Relaxed structures: NbAs

Films of NbAs with (100) faces were cut to different thicknesses. Each has the bulk's composition, and bare surfaces. The in-plane lattice was held at the bulk's, and all atoms relaxed.

The (100) surface of NbAs (I41md), 5.2 Å film, relaxed in PBEsol (GPAW):
12
Lattice="3.4385 0 0 0 11.5927 0 0 0 16.4402" pbc="T T F"
As 1.719 6.877 6.382
Nb 0 8.887 6.476
As 0 3.984 6.565
Nb 1.719 11.22 6.564
As 0 0.822 8.22
Nb 1.719 2.96 8.22
Nb 0 5.97 8.22
As 1.719 9.414 8.22
As 0 3.984 9.875
Nb 1.719 11.22 9.876
Nb 0 8.887 9.964
As 1.719 6.877 10.058

The (100) surface of NbAs (I41md), 6.9 Å film, relaxed in PBEsol (GPAW):
16
Lattice="3.4385 0 0 0 11.5927 0 0 0 18.1602" pbc="T T F"
As 0 4.011 6.297
As 1.719 6.985 6.397
Nb 1.719 11.202 6.735
Nb 0 8.88 6.799
Nb 1.719 2.851 7.913
Nb 0 5.871 8.043
As 0 0.832 8.202
As 1.719 9.57 8.583
As 0 3.774 9.577
As 1.719 6.628 9.958
Nb 1.719 0.075 10.117
Nb 0 8.647 10.247
Nb 1.719 3.084 11.361
Nb 0 5.405 11.425
As 0 1.188 11.763
As 1.719 9.808 11.863
